Relaxed structures from a DFT study of Pd on Y's site in Y2O3 (Ia-3)

They can include metastable forms and reference structures, such as a clean host or a free molecule. Learned potentials proposed many of the starting structures, and made any amorphous part.

A periodic cell (O48PdY31, charge +3), relaxed in r2SCAN:
80
Lattice="0 0 -10.6087 0 10.6087 0 10.6087 0 0" pbc="T T T"
Y 0.005 0.051 -10.598
Y 7.95 2.33 -10.601
Y 10.581 5.334 -10.599
Y 7.956 7.63 -10.593
Y 2.675 8.316 -10.59
O 6.78 3.931 -9.549
O 1.483 6.732 -9.537
O 9.198 9.241 -9.547
O 3.551 1.264 -9.414
O 9.542 1.496 -9.229
O 1.016 3.851 -9.242
O 6.298 6.839 -9.228
O 6.645 1.055 -9.113
O 3.91 4.214 -9.115
O 9.212 6.369 -9.087
O 4.225 9.299 -9.097
O 1.57 9.652 -8.975
Y 5.298 2.656 -8.286
Y 10.604 7.936 -8.255
Y 2.305 5.298 -7.95
Y 7.604 5.297 -7.95
Pd 3.017 10.605 -7.955
Y 8.296 10.602 -7.949
Y 10.606 2.66 -7.647
Y 5.299 7.938 -7.617
O 1.567 0.936 -6.928
O 4.224 1.294 -6.806
O 9.214 4.224 -6.815
O 3.909 6.38 -6.786
O 6.645 9.537 -6.788
O 6.298 3.757 -6.674
O 1.014 6.745 -6.661
O 9.543 9.101 -6.674
O 3.54 9.333 -6.492
O 9.2 1.354 -6.354
O 1.484 3.864 -6.364
O 6.781 6.666 -6.352
Y 2.673 2.277 -5.315
Y 7.956 2.963 -5.308
Y 5.296 5.3 -5.295
Y 10.583 5.261 -5.304
Y 2.592 7.572 -5.299
Y 7.953 8.266 -5.3
Y 0.009 10.545 -5.307
Y 5.328 10.587 -5.284
O 6.779 1.342 -4.285
O 3.807 3.904 -4.273
O 9.122 6.668 -4.245
O 1.51 9.204 -4.228
O 1.059 1.479 -3.976
O 9.544 3.788 -3.929
O 4.237 6.809 -3.93
O 6.351 9.105 -3.918
O 3.934 1.026 -3.842
O 6.677 4.241 -3.821
O 1.376 6.335 -3.808
O 9.254 9.559 -3.817
Y 5.301 2.651 -2.994
Y 10.597 7.944 -2.956
Y 3.013 5.298 -2.648
Y 8.275 5.298 -2.647
Y 2.333 10.604 -2.647
Y 7.62 10.601 -2.648
Y 10.596 2.655 -2.34
Y 5.302 7.943 -2.299
O 9.254 1.038 -1.479
O 1.375 4.262 -1.485
O 6.678 6.356 -1.474
O 3.935 9.568 -1.454
O 6.351 1.491 -1.375
O 4.237 3.792 -1.366
O 9.546 6.807 -1.365
O 1.058 9.116 -1.315
O 1.511 1.392 -1.06
O 9.119 3.929 -1.047
O 3.807 6.692 -1.024
O 6.78 9.252 -1.01
Y 5.329 0.007 -0.011
Y 2.595 3.028 0
Y 5.297 5.297 0

A periodic cell (O48PdY31, charge -3), relaxed in r2SCAN:
80
Lattice="0 0 -10.6087 0 10.6087 0 10.6087 0 0" pbc="T T T"
Y 7.935 2.281 -10.6
Y 2.6 2.996 -10.563
Y 5.284 5.293 -10.588
Y 7.939 7.602 -10.584
Y 5.303 10.533 -10.558
Y 0.106 0.028 -10.507
Y 2.671 8.32 -10.539
O 3.969 1.469 -9.836
O 6.781 3.896 -9.57
O 1.506 6.642 -9.575
O 9.084 9.231 -9.555
O 4.446 8.884 -9.38
O 9.534 1.503 -9.215
O 0.946 3.899 -9.234
O 6.384 6.736 -9.206
O 1.298 9.403 -9.186
O 6.692 1.01 -9.089
O 3.905 4.301 -9.119
O 9.23 6.336 -9.127
Pd 2.574 1.083 -8.338
Y 5.236 2.586 -8.294
Y 0.011 7.949 -8.296
Y 2.283 5.281 -7.951
Y 7.605 5.286 -7.956
Y 8.309 10.598 -7.945
Y 0.056 2.616 -7.63
Y 5.259 7.993 -7.579
O 9.248 4.257 -6.791
O 3.908 6.294 -6.795
O 6.727 9.553 -6.793
O 1.304 1.015 -6.719
O 6.387 3.848 -6.71
O 1.03 6.769 -6.668
O 9.566 9.092 -6.665
O 4.586 1.699 -6.422
O 9.101 1.368 -6.335
O 1.499 3.917 -6.31
O 6.796 6.67 -6.327
O 4.002 9.059 -6.093
Y 2.71 2.238 -5.39
Y 7.939 2.981 -5.322
Y 0.005 5.273 -5.297
Y 5.29 5.265 -5.322
Y 2.671 7.596 -5.297
Y 7.953 8.283 -5.293
Y 0.011 10.591 -5.302
Y 5.312 10.581 -5.313
O 3.796 3.895 -4.255
O 9.115 6.66 -4.256
O 1.484 9.204 -4.253
O 6.856 1.366 -4.201
O 1.039 1.475 -3.921
O 9.544 3.793 -3.924
O 4.27 6.738 -3.906
O 6.397 9.082 -3.889
O 3.926 1.01 -3.776
O 6.669 4.244 -3.811
O 1.367 6.323 -3.782
O 9.242 9.543 -3.796
Y 5.293 2.609 -2.986
Y 0.009 7.956 -2.983
Y 8.283 5.291 -2.655
Y 3.002 5.269 -2.645
Y 2.303 10.598 -2.646
Y 7.633 10.589 -2.623
Y 10.598 2.623 -2.312
Y 5.29 7.938 -2.303
O 9.248 1.03 -1.467
O 1.347 4.256 -1.503
O 6.673 6.325 -1.489
O 3.925 9.546 -1.515
O 6.366 1.462 -1.372
O 4.263 3.804 -1.384
O 9.534 6.804 -1.388
O 1.037 9.129 -1.393
O 1.485 1.395 -1.086
O 3.795 6.654 -1.052
O 6.814 9.192 -1.054
O 9.09 3.92 -1.048
Y 10.598 5.326 -0.013

A periodic cell (O48PdY31, charge -2, atomic moments summing to 1 μB), relaxed in r2SCAN:
80
Lattice="0 0 -10.6087 0 10.6087 0 10.6087 0 0" pbc="T T T"
Y 0.047 0.012 -10.571
Y 2.633 2.983 -10.58
Y 0.007 5.323 -10.599
Y 5.287 5.312 -10.584
Y 7.95 7.598 -10.578
Y 5.336 10.53 -10.561
Y 2.69 8.345 -10.544
O 3.969 1.431 -9.802
O 6.795 3.906 -9.576
O 1.511 6.694 -9.558
O 9.114 9.227 -9.557
O 4.462 8.883 -9.387
O 9.559 1.5 -9.225
O 1.001 3.855 -9.223
O 6.396 6.733 -9.203
O 6.719 1.02 -9.101
O 3.91 4.261 -9.104
O 9.257 6.35 -9.097
O 1.36 9.573 -9.146
Pd 2.62 0.806 -8.268
Y 5.293 2.61 -8.331
Y 0.043 7.99 -8.293
Y 7.616 5.288 -7.953
Y 2.29 5.296 -7.946
Y 8.32 10.598 -7.944
Y 0.033 2.614 -7.61
Y 5.269 7.983 -7.586
O 9.247 4.246 -6.79
O 3.912 6.289 -6.794
O 6.715 9.567 -6.806
O 1.286 1.008 -6.685
O 6.37 3.8 -6.695
O 1.035 6.784 -6.67
O 9.569 9.094 -6.662
O 4.293 1.614 -6.65
O 9.098 1.364 -6.331
O 1.495 3.913 -6.329
O 6.798 6.657 -6.326
O 3.996 9.048 -6.109
Y 5.265 10.605 -5.369
Y 2.648 2.262 -5.317
Y 7.955 2.985 -5.305
Y -0.001 5.292 -5.301
Y 5.29 5.267 -5.315
Y 2.673 7.595 -5.286
Y 7.937 8.29 -5.3
Y 10.6 10.581 -5.273
O 6.802 1.379 -4.255
O 9.108 6.666 -4.25
O 3.799 3.897 -4.25
O 1.48 9.203 -4.239
O 1.026 1.475 -3.895
O 9.561 3.803 -3.916
O 4.274 6.736 -3.901
O 6.356 9.112 -3.922
O 3.92 1.03 -3.806
O 6.676 4.247 -3.804
O 1.366 6.315 -3.781
O 9.221 9.531 -3.786
Y 5.296 2.621 -2.983
Y 0.007 7.946 -2.977
Y 7.604 10.602 -2.656
Y 3.006 5.283 -2.632
Y 8.291 5.29 -2.642
Y 2.308 10.594 -2.645
Y 10.603 2.641 -2.296
Y 5.295 7.948 -2.31
O 9.234 1.04 -1.493
O 1.368 4.256 -1.482
O 6.676 6.331 -1.483
O 3.935 9.562 -1.513
O 6.368 1.471 -1.383
O 4.266 3.809 -1.372
O 9.549 6.794 -1.37
O 1.039 9.121 -1.379
O 1.487 1.385 -1.06
O 6.837 9.194 -1.073
O 9.111 3.929 -1.029
O 3.798 6.672 -1.04
Y 7.949 2.287 -0.002

A periodic cell (O48PdY31, atomic moments summing to 0.9 μB), relaxed in r2SCAN:
80
Lattice="0 0 -10.6087 0 10.6087 0 10.6087 0 0" pbc="T T T"
Y 0.03 0.045 -10.604
Y 5.3 0.03 -10.596
Y 2.665 8.343 -10.578
O 3.86 1.465 -9.729
O 6.782 3.93 -9.578
O 1.489 6.712 -9.567
O 9.169 9.24 -9.574
O 9.563 1.505 -9.244
O 1.023 3.832 -9.248
O 6.313 6.837 -9.241
O 6.702 1.046 -9.125
O 3.911 4.277 -9.13
O 9.218 6.358 -9.109
O 4.184 9.275 -9.109
O 1.453 9.629 -9.045
Y 5.268 2.618 -8.348
Y 0.017 7.958 -8.289
Pd 2.907 -0.001 -7.968
Y 2.298 5.301 -7.966
Y 7.59 5.302 -7.967
Y 8.316 10.605 -7.966
Y 0.017 2.645 -7.644
Y 5.268 7.985 -7.583
O 1.453 0.975 -6.889
O 4.185 1.328 -6.823
O 9.218 4.244 -6.824
O 3.911 6.325 -6.803
O 6.703 9.557 -6.808
O 6.313 3.766 -6.691
O 1.024 6.771 -6.685
O 9.564 9.098 -6.689
O 9.169 1.362 -6.359
O 1.489 3.891 -6.366
O 6.782 6.672 -6.354
O 3.863 9.135 -6.2
Y 2.665 2.26 -5.354
Y 7.957 2.976 -5.324
Y 5.295 5.289 -5.318
Y 10.6 5.285 -5.31
Y 2.64 7.581 -5.296
Y 7.957 8.287 -5.31
Y 0.031 10.558 -5.329
Y 5.299 10.572 -5.336
O 6.8 1.37 -4.279
O 3.803 3.898 -4.295
O 9.117 6.674 -4.263
O 1.489 9.208 -4.232
O 1.053 1.482 -3.983
O 9.551 3.8 -3.945
O 4.261 6.769 -3.917
O 6.359 9.106 -3.93
O 3.933 1.038 -3.848
O 6.682 4.252 -3.827
O 1.358 6.328 -3.805
O 9.244 9.562 -3.828
Y 5.305 2.647 -3.014
Y 10.608 7.95 -2.984
Y 2.998 5.301 -2.662
Y 8.291 5.301 -2.662
Y 2.321 10.606 -2.663
Y 7.616 10.606 -2.662
Y -0.001 2.653 -2.34
Y 5.305 7.956 -2.311
O 9.244 1.041 -1.496
O 1.358 4.275 -1.519
O 6.682 6.351 -1.497
O 3.933 9.565 -1.476
O 6.358 1.497 -1.393
O 4.261 3.833 -1.406
O 9.551 6.803 -1.379
O 1.053 9.12 -1.342
O 1.489 1.394 -1.093
O 9.117 3.928 -1.061
O 3.803 6.705 -1.029
O 6.801 9.233 -1.045
Y 7.957 2.315 -0.014
Y 2.639 3.021 -0.027
Y 5.295 5.314 -0.006
Y 10.6 5.318 -0.014
Y 7.957 7.626 0

A periodic cell (O48PdY31, charge +2, atomic moments summing to 0.9 μB), relaxed in r2SCAN:
80
Lattice="0 0 -10.6087 0 10.6087 0 10.6087 0 0" pbc="T T T"
Y 2.675 8.328 -10.599
O 6.785 3.933 -9.566
O 1.491 6.726 -9.559
O 9.2 9.246 -9.566
O 3.576 1.286 -9.444
O 1.023 3.846 -9.252
O 9.554 1.501 -9.241
O 6.301 6.843 -9.243
O 6.659 1.059 -9.131
O 3.915 4.224 -9.131
O 9.219 6.372 -9.102
O 4.236 9.306 -9.11
O 1.568 9.654 -8.998
Y 5.302 2.657 -8.309
Y 0.015 7.949 -8.279
Y 2.307 5.301 -7.966
Y 7.608 5.301 -7.966
Pd 3.034 10.606 -7.967
Y 8.306 10.606 -7.966
Y 0.016 2.654 -7.655
Y 5.301 7.947 -7.622
O 1.568 0.949 -6.933
O 4.236 1.296 -6.823
O 9.219 4.23 -6.83
O 3.915 6.377 -6.802
O 6.66 9.544 -6.802
O 6.301 3.759 -6.689
O 1.021 6.757 -6.681
O 9.554 9.102 -6.692
O 3.575 9.316 -6.488
O 9.201 1.356 -6.365
O 1.492 3.877 -6.374
O 6.786 6.67 -6.366
Y 2.674 2.275 -5.333
Y 7.965 2.97 -5.324
Y 5.3 5.304 -5.308
Y 10.591 5.271 -5.315
Y 2.597 7.582 -5.308
Y 7.963 8.275 -5.312
Y 0.026 10.546 -5.325
Y 5.327 10.583 -5.302
O 6.785 1.348 -4.3
O 3.811 3.907 -4.289
O 9.126 6.674 -4.261
O 1.508 9.207 -4.235
O 1.064 1.483 -3.997
O 3.94 1.03 -3.858
O 9.549 3.793 -3.946
O 4.243 6.809 -3.942
O 6.35 9.106 -3.934
O 6.682 4.245 -3.834
O 1.374 6.335 -3.824
O 9.254 9.567 -3.833
Y 5.304 2.655 -3.014
Y 10.604 7.947 -2.975
Y 3.006 5.301 -2.662
Y 8.285 5.302 -2.662
Y 2.328 10.606 -2.662
Y 7.625 10.605 -2.662
Y 10.605 2.656 -2.349
Y 5.305 7.948 -2.311
O 9.254 1.037 -1.492
O 1.374 4.268 -1.499
O 6.681 6.357 -1.49
O 3.94 9.573 -1.467
O 6.349 1.498 -1.39
O 4.244 3.795 -1.383
O 9.55 6.809 -1.378
O 1.064 9.119 -1.326
O 1.509 1.395 -1.087
O 9.124 3.929 -1.063
O 3.81 6.696 -1.036
O 6.785 9.254 -1.024
Y 5.328 0.019 -0.023
Y 0.025 0.057 0
Y 7.963 2.328 -0.011
Y 2.598 3.022 -0.018
Y 5.299 5.299 -0.015
Y 10.59 5.331 -0.008
Y 7.965 7.632 0

A periodic cell (O48PdY31, charge -2, atomic moments summing to 1 μB), relaxed in r2SCAN:
80
Lattice="0 0 -10.6087 0 10.6087 0 10.6087 0 0" pbc="T T T"
Y 2.624 8.331 -10.595
O 3.798 1.395 -9.572
O 6.782 3.933 -9.601
O 1.481 6.656 -9.605
O 8.915 9.201 -9.441
O 6.347 6.798 -9.254
O 4.301 9.131 -9.25
O 1.058 3.812 -9.24
O 9.21 6.33 -9.154
O 6.627 1.041 -9.133
O 9.367 1.715 -9.094
O 3.937 4.29 -9.122
O 1.464 9.403 -8.982
Y 5.296 2.658 -8.327
Y 10.583 7.992 -8.322
Y 8.305 0.078 -7.984
Y 2.3 5.319 -7.989
Y 7.611 5.295 -7.992
Y 2.973 10.605 -7.99
Y 10.597 2.667 -7.633
Y 5.324 7.982 -7.641
O 1.385 1.065 -6.825
O 9.224 4.296 -6.789
O 3.929 6.363 -6.829
O 6.684 9.591 -6.805
O 4.267 1.517 -6.694
O 6.35 3.815 -6.699
O 1.025 6.8 -6.711
O 9.565 9.134 -6.688
O 1.514 3.956 -6.354
O 6.799 6.689 -6.375
O 3.826 9.238 -6.362
O 9.134 1.403 -6.291
Y 0.004 0.011 -5.33
Y 5.307 0.017 -5.33
Y 2.646 2.315 -5.327
Y 7.971 3.008 -5.3
Y 0.008 5.306 -5.316
Y 5.302 5.315 -5.33
Y 2.64 7.625 -5.345
Y 7.958 8.322 -5.335
O 6.792 1.391 -4.277
O 3.808 3.943 -4.281
O 9.106 6.681 -4.29
O 1.476 9.226 -4.335
O 1.029 1.501 -3.989
O 4.257 6.811 -3.956
O 6.336 9.116 -3.955
O 3.929 1.048 -3.853
O 9.583 3.82 -3.927
O 9.216 9.57 -3.861
O 6.677 4.273 -3.828
O 1.38 6.359 -3.847
Y 5.29 2.65 -3.014
Y 10.592 7.982 -3.021
Y 2.308 0.007 -2.662
Y 2.987 5.331 -2.662
Y 8.314 5.292 -2.662
Y 7.622 10.598 -2.656
Y 0.045 2.6 -2.289
Y 5.293 7.973 -2.323
O 9.187 1.097 -1.577
O 1.375 4.322 -1.504
O 6.68 6.348 -1.523
O 1.194 9.007 -1.519
O 3.946 9.582 -1.514
O 6.319 1.485 -1.413
O 4.274 3.845 -1.406
O 9.571 6.77 -1.416
O 1.701 1.513 -1.253
O 9.122 3.923 -1.061
O 3.817 6.701 -1.053
O 6.768 9.226 -1.073
Pd 10.155 10.005 -0.463
Y 5.294 0.014 -0.02
Y 7.985 2.291 -0.013
Y 2.652 2.998 -0.034
Y 5.302 5.318 -0.018
Y 10.603 5.298 -0.013
Y 7.966 7.632 -0.041

A periodic cell (O48PdY31, charge -2, atomic moments summing to 1 μB), relaxed in r2SCAN:
80
Lattice="0 0 -10.6087 0 10.6087 0 10.6087 0 0" pbc="T T T"
Y 7.955 7.606 -10.597
Y 2.63 8.307 -10.567
Pd 0.441 0.134 -10.403
O 3.855 1.39 -9.583
O 6.807 3.902 -9.584
O 1.491 6.639 -9.584
O 8.922 9.066 -9.375
O 9.573 1.527 -9.202
O 1.056 3.808 -9.221
O 6.322 6.764 -9.223
O 4.301 9.133 -9.231
O 6.707 1.027 -9.123
O 3.939 4.259 -9.104
O 9.21 6.254 -9.135
O 1.462 9.335 -8.861
Y 5.332 2.635 -8.327
Y 10.545 7.932 -8.293
Y 2.979 0.009 -7.993
Y 2.307 5.306 -7.966
Y 7.604 5.278 -7.97
Y 8.34 10.593 -7.992
Y 0.013 2.632 -7.622
Y 5.32 7.972 -7.618
O 1.396 1.052 -6.798
O 9.23 4.259 -6.796
O 3.929 6.352 -6.803
O 6.688 9.567 -6.787
O 4.272 1.502 -6.695
O 6.349 3.802 -6.682
O 1.037 6.764 -6.678
O 9.574 9.096 -6.631
O 3.819 9.231 -6.351
O 9.138 1.381 -6.318
O 1.51 3.926 -6.344
O 6.798 6.675 -6.347
Y 2.657 2.299 -5.308
Y 7.971 2.991 -5.299
Y 0.005 5.301 -5.301
Y 5.3 5.3 -5.309
Y 2.638 7.618 -5.325
Y 7.959 8.303 -5.299
Y 0.011 10.603 -5.308
Y 5.304 10.607 -5.321
O 6.779 1.387 -4.286
O 3.807 3.932 -4.263
O 9.12 6.682 -4.259
O 1.494 9.222 -4.279
O 1.043 1.494 -3.977
O 9.562 3.834 -3.94
O 4.257 6.802 -3.933
O 6.331 9.104 -3.941
O 3.931 1.037 -3.824
O 6.68 4.264 -3.816
O 1.381 6.354 -3.815
O 9.231 9.552 -3.81
Y 5.299 2.642 -2.997
Y 0.012 7.982 -2.962
Y 7.626 0.015 -2.655
Y 2.993 5.319 -2.637
Y 8.306 5.303 -2.649
Y 2.308 10.6 -2.634
Y 0.009 2.636 -2.327
Y 5.298 7.964 -2.302
O 9.119 1.222 -1.705
O 1.384 4.317 -1.49
O 6.663 6.33 -1.513
O 3.954 9.581 -1.486
O 6.314 1.49 -1.389
O 4.26 3.817 -1.387
O 9.56 6.805 -1.383
O 1.167 9.053 -1.403
O 1.624 1.517 -1.244
O 6.805 9.216 -1.066
O 9.118 3.954 -1.043
O 3.817 6.693 -1.027
Y 5.332 0 -0.004
Y 8.042 2.255 -0.037
Y 2.637 2.977 -0.002
Y 0.007 5.298 -0.009
Y 5.306 5.285 -0.005

A periodic cell (O96PdY63, charge -1, atomic moments summing to 1.9 μB), relaxed in r2SCAN:
160
Lattice="-10.6087 -10.6087 0 -10.6087 0 -10.6087 0 -10.6087 -10.6087" pbc="T T T"
O -12.138 -12.012 -20.146
O -14.871 -14.419 -19.839
O -17.283 -16.949 -19.714
Y -13.601 -15.912 -18.57
Y -12.886 -10.606 -18.597
Y -15.907 -13.257 -18.219
Y -10.603 -7.97 -18.235
O -17.286 -14.868 -17.4
O -14.531 -11.649 -17.405
O -9.222 -9.558 -17.389
O -16.949 -19.714 -17.283
O -14.867 -17.4 -17.286
O -11.642 -12.099 -17.279
O -14.413 -14.532 -16.957
O -19.714 -17.283 -16.949
O -12.09 -9.228 -16.94
Y -13.257 -18.219 -15.906
Y -15.906 -15.906 -15.906
Y -18.57 -13.601 -15.912
Y -13.257 -12.908 -15.917
Y -10.605 -10.606 -15.915
Y -7.954 -8.297 -15.91
O -14.419 -19.84 -14.871
O -17.4 -17.286 -14.867
O -12.099 -14.532 -14.87
O -9.112 -11.989 -14.866
O -14.42 -9.232 -14.868
O -11.649 -17.406 -14.531
O -16.957 -14.413 -14.531
O -14.87 -12.1 -14.532
O -9.561 -9.114 -14.527
O -11.649 -6.801 -14.534
O -14.532 -16.958 -14.413
O -19.839 -14.871 -14.418
O -9.232 -14.868 -14.42
O -11.984 -11.649 -14.414
O -6.684 -9.568 -14.417
Y -15.911 -18.571 -13.601
Y -10.609 -13.261 -13.606
Y -18.219 -15.907 -13.257
Y -12.907 -15.917 -13.257
Y -13.606 -10.61 -13.26
Y -8.303 -10.61 -13.26
Y -12.92 -5.307 -13.264
Y -2.983 -10.615 -13.248
Y -10.606 -18.597 -12.886
Y -15.917 -13.257 -12.907
Y -5.307 -13.264 -12.92
Y -10.608 -7.958 -12.915
O -12.011 -20.146 -12.137
O -9.228 -16.94 -12.09
O -14.532 -14.87 -12.1
O -6.69 -11.656 -12.103
O -17.279 -11.642 -12.099
O -11.985 -9.569 -12.102
O -9.229 -6.352 -12.105
O -11.649 -14.414 -11.984
O -20.146 -12.137 -12.011
O -9.569 -12.102 -11.985
O -14.866 -9.112 -11.989
O -4.277 -9.127 -11.989
O -6.349 -6.797 -11.985
O -11.659 -3.829 -11.996
O -3.829 -11.996 -11.659
O -12.103 -6.691 -11.656
O -12.099 -17.279 -11.642
O -17.406 -14.531 -11.649
O -6.801 -14.534 -11.649
O -14.414 -11.985 -11.649
O -9.116 -9.232 -11.649
Y -7.969 -18.235 -10.603
Y -10.606 -15.915 -10.605
Y -13.26 -13.606 -10.609
Y -18.597 -12.886 -10.606
Y -7.958 -12.915 -10.607
Y -15.915 -10.605 -10.606
Y -10.609 -10.609 -10.609
Y -5.302 -10.613 -10.611
Y -13.26 -8.303 -10.61
Y -2.62 -8.332 -10.612
Y -7.957 -7.612 -10.608
Y -10.611 -5.302 -10.613
Y -5.304 -5.304 -10.609
Y -13.248 -2.983 -10.614
O -9.114 -14.527 -9.561
O -12.102 -11.985 -9.569
O -17.389 -9.222 -9.558
O -6.803 -9.233 -9.569
O -14.417 -6.684 -9.568
O -3.812 -6.686 -9.569
O -9.118 -3.938 -9.575
O -9.558 -17.389 -9.222
O -14.868 -14.42 -9.232
O -16.94 -12.09 -9.228
O -6.351 -12.105 -9.229
O -11.649 -9.116 -9.232
O -1.071 -9.08 -9.206
O -9.569 -6.803 -9.233
O -11.989 -14.866 -9.112
O -9.232 -11.649 -9.116
O -14.527 -9.561 -9.114
O -3.938 -9.576 -9.118
O -6.686 -6.348 -9.118
O -11.989 -4.278 -9.127
O -9.206 -1.071 -9.08
Y -10.61 -13.26 -8.302
Y -15.91 -7.954 -8.297
Y -5.301 -7.961 -8.31
Y -10.612 -2.621 -8.332
Y -8.297 -15.91 -7.954
Y -18.235 -10.603 -7.969
Y -12.915 -10.608 -7.958
Y -7.611 -10.608 -7.957
Y -8.31 -5.301 -7.961
Y -2.999 -5.311 -7.96
Y -10.608 -7.957 -7.612
Y -5.306 -2.647 -7.616
O -14.534 -11.649 -6.801
O -9.233 -9.569 -6.803
O -11.985 -6.349 -6.797
O -1.378 -6.347 -6.799
O -6.686 -4.26 -6.804
O -9.568 -14.417 -6.684
O -11.656 -12.103 -6.691
O -6.348 -9.118 -6.686
O -4.26 -6.804 -6.686
O -9.568 -3.812 -6.686
O -12.105 -9.229 -6.351
O -3.817 -3.931 -6.35
O -6.797 -11.986 -6.349
O -9.118 -6.686 -6.348
O -6.799 -1.378 -6.347
Y -13.264 -12.92 -5.308
Y -10.613 -10.611 -5.302
Y -5.304 -10.609 -5.304
Y -7.961 -8.31 -5.301
Y -2.647 -7.616 -5.306
Y -10.609 -5.304 -5.304
Y -5.311 -5.311 -5.311
Y 0 -5.304 -5.304
Y -7.96 -2.999 -5.311
Y -5.304 0 -5.304
O -9.127 -11.989 -4.278
O -6.804 -6.686 -4.26
O -1.504 -3.934 -4.268
O -9.575 -9.118 -3.939
O -6.35 -3.817 -3.931
O -4.268 -1.504 -3.934
O -11.996 -11.659 -3.829
O -6.686 -9.568 -3.812
O -3.931 -6.35 -3.817
Y -10.615 -13.248 -2.983
Y -5.311 -7.96 -2.999
Y -8.332 -10.612 -2.62
Y -7.616 -5.306 -2.647
O -3.934 -4.268 -1.504
O -6.347 -6.799 -1.378
O -9.079 -9.206 -1.072
Y -5.304 -5.304 0
Pd 0 0 0

A periodic cell (O96PdY63, charge +1), relaxed in r2SCAN:
160
Lattice="-10.6087 -10.6087 0 -10.6087 0 -10.6087 0 -10.6087 -10.6087" pbc="T T T"
O -11.972 -11.905 -20.326
O -14.857 -14.403 -19.85
O -17.299 -16.961 -19.723
Y -13.597 -15.901 -18.569
Y -12.873 -10.631 -18.59
Y -15.914 -13.259 -18.223
Y -10.571 -7.968 -18.231
O -17.295 -14.866 -17.402
O -14.52 -11.648 -17.425
O -9.225 -9.571 -17.392
O -16.961 -19.723 -17.299
O -14.866 -17.402 -17.295
O -11.649 -12.109 -17.331
O -19.723 -17.299 -16.961
O -14.423 -14.535 -16.963
O -12.102 -9.235 -17.015
Y -13.259 -18.223 -15.914
Y -15.911 -15.911 -15.911
Y -18.57 -13.597 -15.901
Y -13.263 -12.92 -15.923
Y -10.608 -10.612 -15.914
Y -7.954 -8.303 -15.9
O -14.403 -19.85 -14.857
O -17.402 -17.295 -14.866
O -12.107 -14.542 -14.872
O -9.124 -11.988 -14.871
O -14.416 -9.234 -14.873
O -11.648 -17.424 -14.52
O -16.963 -14.423 -14.535
O -14.872 -12.107 -14.542
O -9.572 -9.121 -14.536
O -11.652 -6.801 -14.541
O -14.535 -16.964 -14.423
O -19.85 -14.857 -14.403
O -9.235 -14.874 -14.416
O -11.989 -11.654 -14.437
O -6.677 -9.566 -14.416
Y -15.901 -18.57 -13.597
Y -10.614 -13.264 -13.605
Y -18.223 -15.914 -13.259
Y -12.921 -15.922 -13.263
Y -13.605 -10.614 -13.264
Y -8.303 -10.609 -13.26
Y -12.915 -5.317 -13.264
Y -2.986 -10.646 -13.249
Y -10.631 -18.59 -12.873
Y -15.922 -13.263 -12.921
Y -5.317 -13.264 -12.915
Y -10.608 -7.957 -12.914
O -9.235 -17.015 -12.102
O -14.542 -14.872 -12.107
O -17.331 -11.648 -12.109
O -6.682 -11.645 -12.097
O -11.989 -9.567 -12.103
O -9.229 -6.346 -12.093
O -11.905 -20.325 -11.972
O -11.654 -14.437 -11.989
O -9.568 -12.103 -11.989
O -14.871 -9.124 -11.988
O -4.202 -9.115 -11.982
O -6.344 -6.801 -11.983
O -11.646 -3.825 -11.993
O -20.326 -11.971 -11.904
O -6.801 -14.541 -11.651
O -14.437 -11.989 -11.654
O -12.109 -17.33 -11.649
O -17.425 -14.52 -11.648
O -3.825 -11.993 -11.646
O -9.114 -9.229 -11.65
O -12.097 -6.682 -11.645
Y -7.968 -18.232 -10.571
Y -10.612 -15.914 -10.608
Y -13.264 -13.605 -10.613
Y -18.589 -12.873 -10.631
Y -7.958 -12.914 -10.608
Y -15.913 -10.608 -10.612
Y -10.609 -10.609 -10.608
Y -5.304 -10.609 -10.605
Y -13.26 -8.303 -10.609
Y -2.628 -8.344 -10.586
Y -7.953 -7.613 -10.604
Y -10.606 -5.304 -10.609
Y -5.304 -5.304 -10.609
Y -13.249 -2.986 -10.646
O -9.121 -14.535 -9.572
O -12.104 -11.989 -9.567
O -17.392 -9.225 -9.571
O -6.78 -9.228 -9.563
O -14.416 -6.677 -9.566
O -3.793 -6.697 -9.569
O -9.109 -3.886 -9.569
O -0.891 -9.245 -9.312
O -9.571 -17.392 -9.224
O -14.874 -14.416 -9.234
O -17.015 -12.102 -9.235
O -6.346 -12.093 -9.229
O -11.65 -9.114 -9.229
O -9.563 -6.78 -9.228
O -9.313 -0.891 -9.247
O -11.989 -14.871 -9.124
O -9.229 -11.65 -9.114
O -14.536 -9.572 -9.121
O -3.887 -9.569 -9.108
O -6.676 -6.346 -9.11
O -11.983 -4.202 -9.115
Y -10.609 -13.26 -8.303
Y -15.9 -7.954 -8.303
Y -5.295 -7.955 -8.297
Y -10.587 -2.628 -8.344
Y -8.302 -15.9 -7.954
Y -18.231 -10.571 -7.968
Y -12.914 -10.608 -7.957
Y -7.613 -10.604 -7.953
Y -8.297 -5.295 -7.954
Y -2.994 -5.303 -7.959
Y -10.604 -7.953 -7.612
Y -5.316 -2.648 -7.62
O -14.541 -11.652 -6.801
O -9.228 -9.563 -6.78
O -1.367 -6.36 -6.814
O -11.983 -6.344 -6.801
O -6.683 -4.254 -6.794
O -9.566 -14.416 -6.676
O -11.645 -12.097 -6.682
O -6.346 -9.11 -6.676
O -4.254 -6.794 -6.683
O -9.569 -3.793 -6.697
O -3.816 -3.923 -6.352
O -6.814 -1.367 -6.361
O -6.801 -11.983 -6.344
O -12.094 -9.229 -6.346
O -9.11 -6.676 -6.346
Y -13.264 -12.915 -5.317
Y -10.609 -10.605 -5.304
Y -5.304 -10.609 -5.304
Y -7.955 -8.297 -5.295
Y -2.648 -7.621 -5.316
Y -10.609 -5.304 -5.304
Y -5.306 -5.306 -5.306
Y 0 -5.304 -5.304
Y -7.959 -2.994 -5.303
Y -5.304 0 -5.304
O -6.795 -6.683 -4.254
O -1.494 -3.918 -4.256
O -9.116 -11.982 -4.202
O -9.569 -9.109 -3.887
O -6.352 -3.816 -3.922
O -4.257 -1.494 -3.918
O -11.993 -11.646 -3.825
O -6.697 -9.569 -3.793
O -3.923 -6.352 -3.815
Y -10.646 -13.249 -2.986
Y -5.303 -7.959 -2.994
Y -8.344 -10.586 -2.628
Y -7.621 -5.316 -2.648
O -3.918 -4.256 -1.494
O -6.361 -6.814 -1.367
O -9.245 -9.313 -0.891
Y -5.304 -5.304 0
Pd 0 0 0
